Relaxed structures: Si2N2O

Biaxial strain was applied to Si2N2O in the (100) plane. Positive strain is tensile. The atoms and the rest of the lattice relaxed, so that the only stress is the imposed one.

Si2N2O (Cmc21), -1% biaxial strain in the (100) plane, relaxed in PBEsol (VASP):
{"group": "Cmc2_1", "cell": {"a": 8.964, "b": 5.466, "c": 4.819}, "sites": [["N", "8b", 0.2151, 0.1252, 0.8815], ["O", "4a", 0, 0.2201, 0.2863], ["Si", "8b", 0.175, 0.1535, 0.229]]}

Si2N2O (Cmc21), +2% biaxial strain in the (100) plane, other dimensions held, relaxed in PBEsol (VASP):
{"group": "Cmc2_1", "cell": {"a": 8.931, "b": 5.631, "c": 4.965}, "sites": [["N", "8b", 0.2259, 0.1219, 0.8893], ["O", "4a", 0, 0.1906, 0.2691], ["Si", "8b", 0.1798, 0.1458, 0.2298]]}
